Tetragonal W5Cr from first principles

W5Cr was modelled from Ta5Mo (P4/mmm) by replacing Mo by Cr, then replacing Ta by V, then replacing V by W.

How was it computed?
Structure relaxed by r2SCAN in our DFT code. Also run on that structure: all-electron LDA+SOC (FLEUR). Relaxed separately: the hybrid HSE06 (our DFT code) and PBEsol (our DFT code).

Computing times, on virtual CPUs of a shared Intel Xeon server
Method | k-points | One run
r2SCAN (our DFT code) | 13×13×4 | 75 s on 1 CPU
r2SCAN (VASP) | 13×13×4 | not given
PBEsol (our DFT code) | 13×13×4 | 53 s on 1 CPU
LDA+SOC (FLEUR) | 13×13×4 | not given
OFR2 (VASP) | 13×13×4 | not given
r2SCAN+rVV10 (our DFT code) | 13×13×4 | 39 s on 1 CPU
HSE06 (our DFT code) | 11×11×3 | 49 s on 4 CPUs
HISS (our DFT code) | 11×11×3 | 46 s on 4 CPUs
One run is the wall time to compute the 6-atom cell from scratch, at fixed geometry with those k-points, plus any analysis of its bands, orbitals and charges, which differs between methods.

The properties listed below are for a state with no moment on Cr. HSE06 tends to make a metal's bands too wide and its moments too large, so a GGA is often nearer to measurement. The density of states is a broadened average over interpolated bands, and can be 20% or more from the value at the Fermi level itself.

Where are the atoms?
The crystal is tetragonal (P4/mmm). Its primitive cell in JSON:
{"lattice_angstrom": [[3.1213, 0.0, 0.0], [0.0, 3.1213, 0.0], [0.0, 0.0, 9.3662]], "species": ["Cr", "W", "W", "W", "W", "W"], "fractional": [[0.5, 0.5, 0.5], [0.0, 0.0, 0.0], [0.0, 0.0, 0.3418], [0.0, 0.0, 0.6582], [0.5, 0.5, 0.1712], [0.5, 0.5, 0.8288]]}

What does the calculation predict?
Property | r2SCAN | HSE06 | PBEsol | LDA+SOC
Formation energy (eV/atom) | 0.081 | 0.202 | 0.040 | n/a
Volume per atom (Å³) | 15.21 | 15.12 | 15.00 | n/a
Bulk modulus (GPa) | n/a | 322 | 314 | n/a
Density of states at E_F (states/eV per atom) | 0.47 | 0.34 | 0.54 | 0.53
Shear modulus (GPa) | n/a | 165 | 145 | n/a
Debye temperature from elasticity (K) | n/a | 408 | 384 | n/a

It has no band gap in r2SCAN, and the states at the Fermi level are mainly W d and Cr d. It has none in HSE06 or HISS either.

What is known of its stability?
At 0 K, r2SCAN finds no imaginary vibration at the zone centre. In r2SCAN it is unstable against its elements.